Relaxed structures: TiAl8

Films of TiAl8 were cut with (100) or (110) faces. Each has the bulk's composition, and bare surfaces. Indices refer to the conventional cell of the ordered crystal (I4/mmm). On the cubic axes of the simpler crystal in which Al and Ti aren't told apart, (100) is of the type {110} and (110) is of the type {100}. The in-plane lattice was held at the bulk's, and all atoms relaxed.

TiAl8 (I4/mmm), relaxed in LDA (SIESTA):
{"group": "I4/mmm", "cell": {"a": 8.546, "c": 3.854}, "sites": [["Al", "8h", 0.1632, 0.1632, 0.5], ["Al", "8i", 0, 0.33, 0], ["Ti", "2a", 0, 0, 0]]}

The (100) surface of TiAl8 (I4/mmm), 8.6 Å film, relaxed in r2SCAN (VASP):
18
Lattice="8.5848 0 0 0 3.888 0 0 0 20.2481" pbc="T T F"
Al 2.721 0 6.601
Al 5.864 0 6.601
Al 0 0 6.668
Ti 4.292 1.944 7.869
Al 1.43 1.944 8.028
Al 7.155 1.944 8.028
Al 2.921 0 9.379
Al 5.664 0 9.379
Al 0 0 9.529
Al 4.292 1.944 10.719
Al 1.372 1.944 10.869
Al 7.213 1.944 10.869
Al 2.863 0 12.22
Al 5.722 0 12.22
Ti 0 0 12.38
Al 1.571 1.944 13.647
Al 4.292 1.944 13.58
Al 7.014 1.944 13.647

The (100) surface of TiAl8 (I4/mmm), 8.6 Å film, relaxed in PBEsol (VASP):
18
Lattice="8.629 0 0 0 3.8821 0 0 0 20.2481" pbc="T T F"
Al 2.755 0 6.577
Al 5.874 0 6.577
Al 0 0 6.66
Ti 4.314 1.941 7.855
Al 1.45 1.941 8.024
Al 7.179 1.941 8.024
Al 2.941 0 9.362
Al 5.688 0 9.362
Al 0 0 9.541
Al 4.314 1.941 10.707
Al 1.374 1.941 10.887
Al 7.255 1.941 10.887
Al 2.864 0 12.224
Al 5.765 0 12.224
Ti 0 0 12.393
Al 4.314 1.941 13.588
Al 1.559 1.941 13.671
Al 7.07 1.941 13.671

The (100) surface of TiAl8 (I4/mmm), 8.6 Å film, relaxed in LDA (SIESTA):
18
Lattice="8.5466 0 0 0 3.8538 0 0 0 20.2481" pbc="T T F"
Al 2.73 0 6.599
Al 5.816 0 6.599
Al 0 0 6.675
Ti 4.273 1.927 7.878
Al 1.433 1.927 8.046
Al 7.113 1.927 8.046
Al 2.911 0 9.373
Al 5.635 0 9.373
Al 0 0 9.541
Al 4.273 1.927 10.707
Al 1.362 1.927 10.875
Al 7.185 1.927 10.875
Al 2.84 0 12.202
Al 5.706 0 12.202
Ti 0 0 12.37
Al 1.543 1.927 13.649
Al 4.273 1.927 13.573
Al 7.004 1.927 13.649

The (110) surface of TiAl8 (I4/mmm), 12.2 Å film, relaxed in r2SCAN (VASP):
18
Lattice="3.888 0 0 -1.944 6.0704 0 0 0 23.1276" pbc="T T F"
Al 0 0 6.554
Al 1.944 2.079 6.591
Al 0 3.991 6.591
Ti 1.944 0 8.464
Al 0 1.993 8.552
Al 1.944 4.077 8.552
Al 0 0 10.502
Al 1.944 1.99 10.548
Al 0 4.08 10.548
Al 1.944 0 12.626
Al 0 1.99 12.58
Al 1.944 4.08 12.58
Al 1.944 1.993 14.576
Al 0 4.077 14.576
Ti 0 0 14.664
Al 0 2.079 16.537
Al 1.944 3.991 16.537
Al 1.944 0 16.573

The (110) surface of TiAl8 (I4/mmm), 12.2 Å film, relaxed in PBEsol (VASP):
18
Lattice="3.8821 0 0 -1.9411 6.1016 0 0 0 23.1276" pbc="T T F"
Al 0 0 6.528
Al 1.941 2.084 6.569
Al 0 4.017 6.569
Ti 1.941 0 8.435
Al 0 1.99 8.534
Al 1.941 4.112 8.534
Al 0 0 10.48
Al 1.941 1.987 10.534
Al 0 4.114 10.534
Al 1.941 0 12.648
Al 0 1.987 12.594
Al 1.941 4.114 12.594
Al 1.941 1.99 14.594
Al 0 4.112 14.594
Ti 0 0 14.693
Al 1.941 0 16.6
Al 0 2.084 16.559
Al 1.941 4.017 16.559

The (110) surface of TiAl8 (I4/mmm), 12.2 Å film, relaxed in LDA (SIESTA):
18
Lattice="3.8538 0 0 -1.9269 6.0433 0 0 0 23.1276" pbc="T T F"
Al 0 0 6.564
Al 1.927 2.065 6.605
Al 0 3.979 6.605
Ti 1.927 0 8.465
Al 0 1.974 8.564
Al 1.927 4.07 8.564
Al 0 0 10.491
Al 1.927 1.97 10.545
Al 0 4.073 10.545
Al 1.927 0 12.636
Al 0 1.97 12.583
Al 1.927 4.073 12.583
Al 1.927 1.974 14.563
Al 0 4.07 14.563
Ti 0 0 14.662
Al 0 2.065 16.523
Al 1.927 3.979 16.523
Al 1.927 0 16.563
